Relaxed structures: Rb2HOBr

A uniaxial stress strained Rb2HOBr along [001]. Positive strain is tensile. The atoms and the rest of the lattice relaxed, so that the only stress is the imposed one.

Rb2HOBr (P21/m), relaxed in r2SCAN (our DFT code):
{"group": "P2_1/m", "cell": {"a": 6.961, "b": 4.474, "c": 8.926, "beta": 108.24}, "sites": [["Br", "2e", 0.3238, 0.25, 0.6987], ["H", "2e", 0.3341, 0.25, 0.2095], ["O", "2e", 0.1883, 0.25, 0.1708], ["Rb", "2e", 0.2065, 0.75, 0.3828], ["Rb", "2e", 0.2156, 0.75, 0.9645]]}

Rb2HOBr (P21/m), relaxed in rMS-RPBEl (VASP):
{"group": "P2_1/m", "cell": {"a": 7.428, "b": 4.672, "c": 9.284, "beta": 107.59}, "sites": [["Br", "2e", 0.3175, 0.25, 0.6975], ["H", "2e", 0.3164, 0.25, 0.2036], ["O", "2e", 0.179, 0.25, 0.1708], ["Rb", "2e", 0.207, 0.75, 0.9601], ["Rb", "2e", 0.2078, 0.75, 0.3846]]}

Rb2HOBr (P21/m), -1% uniaxial strain along [001], relaxed in r2SCAN (our DFT code):
{"group": "P2_1/m", "cell": {"a": 6.964, "b": 4.494, "c": 8.837, "beta": 108.02}, "sites": [["Br", "2e", 0.3249, 0.25, 0.6988], ["H", "2e", 0.3336, 0.25, 0.2096], ["O", "2e", 0.188, 0.25, 0.1709], ["Rb", "2e", 0.2059, 0.75, 0.3832], ["Rb", "2e", 0.2153, 0.75, 0.9639]]}

Rb2HOBr (P21/m), -1% uniaxial strain along [001], relaxed in PBEsol (our DFT code):
{"group": "P2_1/m", "cell": {"a": 6.894, "b": 4.424, "c": 8.785, "beta": 108.11}, "sites": [["Br", "2e", 0.3274, 0.25, 0.7001], ["H", "2e", 0.3382, 0.25, 0.211], ["O", "2e", 0.1893, 0.25, 0.1722], ["Rb", "2e", 0.2055, 0.75, 0.3844], ["Rb", "2e", 0.2141, 0.75, 0.9634]]}

Rb2HOBr (P21/m), -1% uniaxial strain along [001], relaxed in rMS-RPBEl (VASP):
{"group": "P2_1/m", "cell": {"a": 7.435, "b": 4.686, "c": 9.193, "beta": 107.4}, "sites": [["Br", "2e", 0.3187, 0.25, 0.698], ["H", "2e", 0.3157, 0.25, 0.2038], ["O", "2e", 0.1786, 0.25, 0.1712], ["Rb", "2e", 0.2067, 0.75, 0.9596], ["Rb", "2e", 0.2081, 0.75, 0.3855]]}

Rb2HOBr (P21/m), -0.5% uniaxial strain along [001], relaxed in r2SCAN (our DFT code):
{"group": "P2_1/m", "cell": {"a": 6.963, "b": 4.484, "c": 8.882, "beta": 108.14}, "sites": [["Br", "2e", 0.3243, 0.25, 0.6987], ["H", "2e", 0.3339, 0.25, 0.2095], ["O", "2e", 0.1882, 0.25, 0.1708], ["Rb", "2e", 0.2063, 0.75, 0.383], ["Rb", "2e", 0.2154, 0.75, 0.9642]]}

Rb2HOBr (P21/m), -0.5% uniaxial strain along [001], relaxed in PBEsol (our DFT code):
{"group": "P2_1/m", "cell": {"a": 6.893, "b": 4.414, "c": 8.829, "beta": 108.23}, "sites": [["Br", "2e", 0.3268, 0.25, 0.6999], ["H", "2e", 0.3386, 0.25, 0.2109], ["O", "2e", 0.1895, 0.25, 0.1721], ["Rb", "2e", 0.2058, 0.75, 0.3841], ["Rb", "2e", 0.2143, 0.75, 0.9637]]}

Rb2HOBr (P21/m), -0.5% uniaxial strain along [001], relaxed in rMS-RPBEl (VASP):
{"group": "P2_1/m", "cell": {"a": 7.431, "b": 4.679, "c": 9.24, "beta": 107.5}, "sites": [["Br", "2e", 0.3181, 0.25, 0.6977], ["H", "2e", 0.3161, 0.25, 0.2037], ["O", "2e", 0.1788, 0.25, 0.171], ["Rb", "2e", 0.2069, 0.75, 0.9599], ["Rb", "2e", 0.208, 0.75, 0.3851]]}

Rb2HOBr (P21/m), +0.5% uniaxial strain along [001], relaxed in r2SCAN (our DFT code):
{"group": "P2_1/m", "cell": {"a": 6.96, "b": 4.463, "c": 8.971, "beta": 108.34}, "sites": [["Br", "2e", 0.3234, 0.25, 0.6986], ["H", "2e", 0.3343, 0.25, 0.2094], ["O", "2e", 0.1884, 0.25, 0.1707], ["Rb", "2e", 0.2067, 0.75, 0.3826], ["Rb", "2e", 0.2158, 0.75, 0.9648]]}

Rb2HOBr (P21/m), +0.5% uniaxial strain along [001], relaxed in PBEsol (our DFT code):
{"group": "P2_1/m", "cell": {"a": 6.889, "b": 4.394, "c": 8.918, "beta": 108.45}, "sites": [["Br", "2e", 0.3258, 0.25, 0.6997], ["H", "2e", 0.339, 0.25, 0.2108], ["O", "2e", 0.1897, 0.25, 0.1719], ["Rb", "2e", 0.2061, 0.75, 0.3835], ["Rb", "2e", 0.2147, 0.75, 0.9643]]}

Rb2HOBr (P21/m), +0.5% uniaxial strain along [001], relaxed in rMS-RPBEl (VASP):
{"group": "P2_1/m", "cell": {"a": 7.425, "b": 4.665, "c": 9.332, "beta": 107.68}, "sites": [["Br", "2e", 0.3169, 0.25, 0.6972], ["H", "2e", 0.3166, 0.25, 0.2035], ["O", "2e", 0.1791, 0.25, 0.1705], ["Rb", "2e", 0.2072, 0.75, 0.9604], ["Rb", "2e", 0.2076, 0.75, 0.3841]]}

Rb2HOBr (P21/m), +1% uniaxial strain along [001], relaxed in r2SCAN (our DFT code):
{"group": "P2_1/m", "cell": {"a": 6.959, "b": 4.453, "c": 9.016, "beta": 108.45}, "sites": [["Br", "2e", 0.3229, 0.25, 0.6985], ["H", "2e", 0.3345, 0.25, 0.2093], ["O", "2e", 0.1885, 0.25, 0.1706], ["Rb", "2e", 0.2069, 0.75, 0.3823], ["Rb", "2e", 0.2159, 0.75, 0.9651]]}

Rb2HOBr (P21/m), +1% uniaxial strain along [001], relaxed in PBEsol (our DFT code):
{"group": "P2_1/m", "cell": {"a": 6.887, "b": 4.384, "c": 8.962, "beta": 108.56}, "sites": [["Br", "2e", 0.3254, 0.25, 0.6996], ["H", "2e", 0.3392, 0.25, 0.2107], ["O", "2e", 0.1897, 0.25, 0.1718], ["Rb", "2e", 0.2061, 0.75, 0.3832], ["Rb", "2e", 0.2149, 0.75, 0.9647]]}

Rb2HOBr (P21/m), +1% uniaxial strain along [001], relaxed in rMS-RPBEl (VASP):
{"group": "P2_1/m", "cell": {"a": 7.422, "b": 4.658, "c": 9.379, "beta": 107.78}, "sites": [["Br", "2e", 0.3163, 0.25, 0.697], ["H", "2e", 0.3168, 0.25, 0.2034], ["O", "2e", 0.1792, 0.25, 0.1703], ["Rb", "2e", 0.2073, 0.75, 0.9607], ["Rb", "2e", 0.2074, 0.75, 0.3836]]}

Rb2HOBr (P21/m), +1% uniaxial strain along [001], other dimensions held, relaxed in r2SCAN (our DFT code):
{"group": "P2_1/m", "cell": {"a": 6.969, "b": 4.473, "c": 9.016, "beta": 108.44}, "sites": [["Br", "2e", 0.3226, 0.25, 0.6984], ["H", "2e", 0.334, 0.25, 0.2091], ["O", "2e", 0.1881, 0.25, 0.1705], ["Rb", "2e", 0.2071, 0.75, 0.3821], ["Rb", "2e", 0.2157, 0.75, 0.965]]}

Rb2HOBr (P21/m), +1% uniaxial strain along [001], other dimensions held, relaxed in PBEsol (our DFT code):
{"group": "P2_1/m", "cell": {"a": 6.898, "b": 4.404, "c": 8.962, "beta": 108.53}, "sites": [["Br", "2e", 0.3252, 0.25, 0.6995], ["H", "2e", 0.3386, 0.25, 0.2104], ["O", "2e", 0.1893, 0.25, 0.1717], ["Rb", "2e", 0.2063, 0.75, 0.383], ["Rb", "2e", 0.2146, 0.75, 0.9646]]}

Rb2HOBr (P21/m), +1% uniaxial strain along [001], other dimensions held, relaxed in rMS-RPBEl (VASP):
{"group": "P2_1/m", "cell": {"a": 7.436, "b": 4.672, "c": 9.379, "beta": 107.68}, "sites": [["Br", "2e", 0.3159, 0.25, 0.6965], ["H", "2e", 0.3161, 0.25, 0.2029], ["O", "2e", 0.1788, 0.25, 0.1699], ["Rb", "2e", 0.2067, 0.75, 0.96], ["Rb", "2e", 0.2077, 0.75, 0.3834]]}
